Relaxed structures: Nb3B4

Films of Nb3B4 with (100) faces were cut to different thicknesses. Each has the bulk's composition, and bare surfaces. The in-plane lattice was held at the bulk's, and all atoms relaxed.

The (100) surface of Nb3B4 (Immm), 4.7 Å film, relaxed in r2SCAN:
21
Lattice="14.0977 0 0 0 3.3024 0 0 0 16.1313" pbc="T T F"
B 0.915 1.651 6.547
B 13.183 1.651 6.547
Nb 2.547 0 6.563
B 5.241 0 6.575
B 8.856 0 6.575
Nb 11.551 0 6.563
Nb 7.049 1.651 6.552
Nb 0 0 8.066
B 6.161 0 8.066
B 7.937 0 8.066
B 1.881 1.651 8.066
Nb 4.412 1.651 8.066
Nb 9.686 1.651 8.066
B 12.216 1.651 8.066
Nb 2.547 0 9.568
B 5.241 0 9.557
B 8.856 0 9.557
Nb 11.551 0 9.568
B 0.915 1.651 9.585
Nb 7.049 1.651 9.58
B 13.183 1.651 9.585

The (100) surface of Nb3B4 (Immm), 4.7 Å film, relaxed in PBEsol:
21
Lattice="14.0357 0 0 0 3.2783 0 0 0 16.1313" pbc="T T F"
Nb 2.548 0 6.572
B 5.212 0 6.581
B 8.824 0 6.581
Nb 11.488 0 6.572
B 0.91 1.639 6.556
Nb 7.018 1.639 6.562
B 13.126 1.639 6.556
Nb 0 0 8.066
B 6.133 0 8.066
B 7.903 0 8.066
B 1.876 1.639 8.066
Nb 4.39 1.639 8.066
Nb 9.645 1.639 8.066
B 12.16 1.639 8.066
Nb 2.548 0 9.559
B 5.212 0 9.551
B 8.824 0 9.551
Nb 11.488 0 9.559
B 0.91 1.639 9.575
Nb 7.018 1.639 9.569
B 13.126 1.639 9.575

The (100) surface of Nb3B4 (Immm), 6.3 Å film, relaxed in r2SCAN:
28
Lattice="14.0977 0 0 0 3.3024 0 0 0 17.697" pbc="T T F"
Nb 2.544 0 6.536
Nb 11.553 0 6.536
B 0.908 1.651 6.523
B 13.19 1.651 6.523
B 5.247 0 6.577
B 8.851 0 6.577
Nb 7.049 1.651 6.583
Nb 0 0 8.007
Nb 4.416 1.651 8.031
Nb 9.682 1.651 8.031
B 6.149 0 8.088
B 7.949 0 8.088
B 1.858 1.651 8.059
B 12.24 1.651 8.059
B 5.191 0 9.638
B 8.906 0 9.638
B 0.9 1.651 9.609
B 13.198 1.651 9.609
Nb 2.633 0 9.666
Nb 11.465 0 9.666
Nb 7.049 1.651 9.69
Nb 0 0 11.114
B 1.802 1.651 11.12
B 12.296 1.651 11.12
B 6.141 0 11.174
B 7.957 0 11.174
Nb 4.504 1.651 11.161
Nb 9.593 1.651 11.161

The (100) surface of Nb3B4 (Immm), 6.3 Å film, relaxed in PBEsol:
28
Lattice="14.0357 0 0 0 3.2783 0 0 0 17.697" pbc="T T F"
Nb 2.544 0 6.544
Nb 11.492 0 6.544
B 0.905 1.639 6.531
B 13.131 1.639 6.531
B 5.219 0 6.59
B 8.817 0 6.59
Nb 7.018 1.639 6.6
Nb 0 0 8.009
Nb 4.397 1.639 8.041
Nb 9.639 1.639 8.041
B 6.121 0 8.095
B 7.915 0 8.095
B 1.855 1.639 8.055
B 12.18 1.639 8.055
B 5.163 0 9.642
B 8.873 0 9.642
B 0.897 1.639 9.602
B 13.139 1.639 9.602
Nb 2.621 0 9.656
Nb 11.415 0 9.656
Nb 7.018 1.639 9.688
Nb 0 0 11.097
B 1.799 1.639 11.107
B 12.236 1.639 11.107
B 6.113 0 11.166
B 7.923 0 11.166
Nb 4.474 1.639 11.153
Nb 9.562 1.639 11.153

The (100) surface of Nb3B4 (Immm), 7.8 Å film, relaxed in r2SCAN:
35
Lattice="14.0977 0 0 0 3.3024 0 0 0 19.2627" pbc="T T F"
Nb 2.553 0 6.547
Nb 11.544 0 6.547
B 0.904 1.651 6.546
B 13.194 1.651 6.546
B 5.24 0 6.573
B 8.857 0 6.573
Nb 7.049 1.651 6.575
Nb 0 0 8.012
Nb 4.411 1.651 8.006
Nb 9.686 1.651 8.006
B 6.142 0 8.075
B 7.955 0 8.075
B 1.871 1.651 8.06
B 12.227 1.651 8.06
Nb 2.586 0 9.631
B 5.203 0 9.631
B 8.895 0 9.631
Nb 11.511 0 9.631
B 0.908 1.651 9.631
Nb 7.049 1.651 9.631
B 13.189 1.651 9.631
B 6.142 0 11.187
B 7.955 0 11.187
B 1.871 1.651 11.202
B 12.227 1.651 11.202
Nb 0 0 11.25
Nb 4.411 1.651 11.256
Nb 9.686 1.651 11.256
Nb 2.553 0 12.716
B 5.24 0 12.69
B 8.857 0 12.69
Nb 11.544 0 12.716
B 0.904 1.651 12.716
Nb 7.049 1.651 12.688
B 13.194 1.651 12.716

The (100) surface of Nb3B4 (Immm), 7.8 Å film, relaxed in PBEsol:
35
Lattice="14.0357 0 0 0 3.2783 0 0 0 19.2627" pbc="T T F"
Nb 2.554 0 6.56
B 5.211 0 6.584
B 8.825 0 6.584
Nb 11.482 0 6.56
B 0.898 1.639 6.56
Nb 7.018 1.639 6.589
B 13.138 1.639 6.56
Nb 0 0 8.028
Nb 4.39 1.639 8.019
Nb 9.645 1.639 8.019
B 6.115 0 8.08
B 7.92 0 8.08
B 1.867 1.639 8.063
B 12.169 1.639 8.063
Nb 2.582 0 9.631
B 5.174 0 9.631
B 8.862 0 9.631
Nb 11.453 0 9.631
B 0.904 1.639 9.631
Nb 7.018 1.639 9.631
B 13.132 1.639 9.631
Nb 0 0 11.235
B 6.115 0 11.183
B 7.92 0 11.183
B 1.867 1.639 11.199
Nb 4.39 1.639 11.244
Nb 9.645 1.639 11.244
B 12.169 1.639 11.199
Nb 2.554 0 12.703
B 5.211 0 12.678
B 8.825 0 12.678
Nb 11.482 0 12.703
B 0.898 1.639 12.702
Nb 7.018 1.639 12.674
B 13.138 1.639 12.702
